Crystal record: LaScS3 (P3m1)

LaScS3 was derived from LaScO3 (P3m1; itself made from La2O3 by substitution) by replacing O by S.

How was it computed?
Structure relaxed by PBEsol in the program Quantum ESPRESSO. Also run on that structure: r2SCAN (VASP). Relaxed separately: the machine-learned potential SevenNet-l3i5.

Computing times, on virtual CPUs of a shared server
Method | k-points | One run
PBEsol (Quantum ESPRESSO) | 7×7×4 | 2.6 min on 1 CPU
r2SCAN (VASP) | 7×7×4 | not given
SevenNet-l3i5 | n/a | under 1 s on 1 CPU
One run is the wall time to compute the 5-atom cell from scratch, at fixed geometry with those k-points, plus any analysis of its bands, orbitals and charges, which differs between methods.

A machine-learned potential finds that this structure, once disturbed, distorts and gains at least 72 meV per atom. The formation energy's elemental references include the S8 molecule.

Where are the atoms?
The crystal is trigonal (P3m1). Its primitive cell in fractional coordinates:
a, b, c = 4.403, 4.403, 6.641 Å; α, β, γ = 90°, 90°, 120°
S 0 0 0.3735
S 0.6667 0.3333 0.692
S 0.3333 0.6667 0.983
Sc 0 0 0.7446
La 0.6667 0.3333 0.2069

La has 8 S at 2.77 to 3.42 Å; Sc has 7 S at 2.46 to 2.99 Å.

What is known of its stability?
At 0 K, SevenNet-l3i5 finds it unstable against strain.

What does the calculation predict?
Property | Method and value
Band gap (eV) | PBEsol gives 1.80, r2SCAN gives 2.16
Formation energy (eV/atom) | PBEsol gives −1.957, SevenNet-l3i5 gives −1.897
Volume per atom (Å³) | PBEsol gives 22.30, SevenNet-l3i5 gives 23.89
Harmonic-mean electron mass (m_e) | r2SCAN gives 1.561

In PBEsol the gap is indirect; the valence edge is mainly S p; the conduction edge is mainly Sc d. PBEsol in the program GPAW has no result, as it didn't converge within the allowed steps. PBE in the program GPAW has no result, as it didn't converge within the allowed steps.